Relaxed structures: Sr2AuCu3Sn4

In Sr2AuCu3Sn4, one Sr atom in 6 was replaced by Ca or Ba. All runs used one cell of 30 atoms, in which the atoms and the lattice relaxed.

Sr2AuCu3Sn4 (C222), relaxed in r2SCAN:
{"group": "C222", "cell": {"a": 6.47, "b": 6.472, "c": 10.888}, "sites": [["Au", "2b", 0, 0.5, 0], ["Cu", "2a", 0, 0, 0], ["Cu", "4k", 0.25, 0.25, 0.6293], ["Sn", "2c", 0, 0.5, 0.5], ["Sn", "2d", 0, 0, 0.5], ["Sn", "4k", 0.25, 0.25, 0.8663], ["Sr", "4k", 0.25, 0.25, 0.2439]]}

Sr2AuCu3Sn4 (C222), relaxed in PBEsol:
{"group": "C222", "cell": {"a": 6.415, "b": 6.418, "c": 10.791}, "sites": [["Au", "2b", 0, 0.5, 0], ["Cu", "2a", 0, 0, 0], ["Cu", "4k", 0.25, 0.25, 0.6292], ["Sn", "2c", 0, 0.5, 0.5], ["Sn", "2d", 0, 0, 0.5], ["Sn", "4k", 0.25, 0.25, 0.8656], ["Sr", "4k", 0.25, 0.25, 0.244]]}

Ca substituting for Sr in Sr2AuCu3Sn4 (C222), 1 in 6, relaxed in r2SCAN:
30
Lattice="-4.5574 -4.5597 0 -4.5577 9.1196 0 0 0 -10.8876" pbc="T T T"
Cu -4.558 0 -10.88
Au -6.873 2.305 -10.869
Au -2.279 2.28 -10.881
Cu -9.088 4.521 -10.873
Cu -4.585 4.599 -10.873
Au -6.799 6.814 -10.869
Sn -2.253 -0.017 -9.429
Sn -6.836 4.56 -9.385
Sn -2.305 4.577 -9.429
Ca -4.558 6.84 -8.283
Sr -4.561 -2.271 -8.236
Sr -4.554 2.271 -8.236
Cu -2.274 -0.005 -6.861
Cu -2.284 4.565 -6.861
Cu -6.836 4.56 -6.842
Sn -6.846 2.278 -5.463
Sn -4.556 4.568 -5.461
Sn -6.827 6.842 -5.463
Sn -4.559 9.112 -5.461
Sn -4.558 0 -5.443
Sn -2.279 2.28 -5.445
Cu -4.552 -2.284 -4.024
Cu -4.563 2.284 -4.024
Cu -4.558 6.84 -4.047
Sr -6.832 -0.005 -2.652
Sr -2.283 0.006 -2.652
Sr -6.836 4.56 -2.674
Sn -4.558 6.84 -1.489
Sn -4.54 -2.293 -1.435
Sn -4.575 2.293 -1.435

Ca substituting for Sr in Sr2AuCu3Sn4 (C222), 1 in 6, relaxed in PBEsol:
30
Lattice="-4.5213 -4.5235 0 -4.5204 9.0461 0 0 0 -10.7907" pbc="T T T"
Cu -4.521 0 -10.783
Au -6.823 2.285 -10.774
Au -2.26 2.261 -10.785
Cu -9.016 4.479 -10.778
Cu -4.547 4.567 -10.778
Au -6.739 6.761 -10.774
Sn -2.237 -0.015 -9.34
Sn -6.781 4.523 -9.297
Sn -2.284 4.538 -9.34
Sr -4.524 -2.254 -8.162
Sr -4.518 2.253 -8.162
Ca -4.521 6.784 -8.205
Cu -2.259 -0.001 -6.8
Cu -6.781 4.523 -6.779
Cu -2.261 4.524 -6.8
Sn -4.521 0 -5.392
Sn -0.003 -0.004 -5.413
Sn -6.787 2.257 -5.415
Sn -2.26 2.261 -5.392
Sn -4.518 4.527 -5.413
Sn -6.775 6.788 -5.415
Cu -4.516 -2.265 -3.984
Cu -4.526 2.265 -3.984
Cu -4.521 6.784 -4.018
Sr -6.781 4.523 -2.654
Sr -6.775 -0.007 -2.629
Sr -2.267 0.006 -2.629
Sn -4.521 6.784 -1.489
Sn -4.502 -2.277 -1.425
Sn -4.54 2.277 -1.425

Ba substituting for Sr in Sr2AuCu3Sn4 (C222), 1 in 6, relaxed in r2SCAN:
30
Lattice="-4.5968 -4.5946 0 -4.5991 9.1916 0 0 0 -10.9005" pbc="T T T"
Sn -6.897 4.597 -9.499
Sn -6.869 -0.016 -9.445
Sn -2.326 0.018 -9.445
Sr -4.595 -2.305 -8.233
Sr -4.6 2.306 -8.233
Ba -4.599 6.894 -8.22
Cu -6.897 4.597 -6.863
Cu -6.887 -0.007 -6.846
Cu -2.308 0.008 -6.846
Sn -2.299 2.298 -5.45
Sn -4.597 -4.586 -5.427
Sn -2.31 -2.298 -5.425
Sn -4.598 0.001 -5.449
Sn -6.886 2.3 -5.425
Sn -4.598 4.587 -5.427
Cu -4.606 -2.291 -4.056
Cu -4.589 2.292 -4.056
Cu -4.599 6.894 -4.023
Sr -2.293 -0.007 -2.661
Sr -2.306 4.603 -2.661
Sr -6.897 4.597 -2.635
Sn -4.621 -2.279 -1.487
Sn -4.574 2.281 -1.487
Sn -4.599 6.894 -1.412
Au -2.35 -2.268 -0.024
Cu -4.598 0.001 -0.009
Cu -0.032 0.053 -0.017
Au -6.845 2.269 -0.024
Au -2.299 2.298 -0.005
Cu -4.567 4.544 -0.017

Ba substituting for Sr in Sr2AuCu3Sn4 (C222), 1 in 6, relaxed in PBEsol:
30
Lattice="-4.5562 -4.5542 0 -4.5567 9.109 0 0 0 -10.7982" pbc="T T T"
Sn -6.835 4.555 -9.397
Sn -6.812 -0.014 -9.348
Sn -2.301 0.014 -9.348
Sr -4.556 -2.284 -8.154
Sr -4.557 2.284 -8.154
Ba -4.557 6.832 -8.143
Cu -6.83 -0.003 -6.783
Cu -2.283 0.004 -6.783
Cu -6.835 4.555 -6.802
Sn -4.554 -4.551 -5.378
Sn -2.284 -2.28 -5.377
Sn -4.556 0 -5.401
Sn -6.829 2.28 -5.377
Sn -2.278 2.277 -5.401
Sn -4.558 4.551 -5.378
Cu -4.563 -2.273 -4.023
Cu -4.55 2.273 -4.023
Cu -4.557 6.832 -3.977
Sr -2.27 -0.009 -2.638
Sr -6.835 4.555 -2.61
Sr -2.287 4.563 -2.638
Sn -4.582 -2.257 -1.484
Sn -4.53 2.257 -1.484
Sn -4.557 6.832 -1.397
Au -2.334 -2.251 -0.021
Cu -4.556 0 -0.009
Cu -0.029 0.057 -0.014
Au -6.779 2.252 -0.021
Au -2.278 2.277 -0.003
Cu -4.528 4.498 -0.014
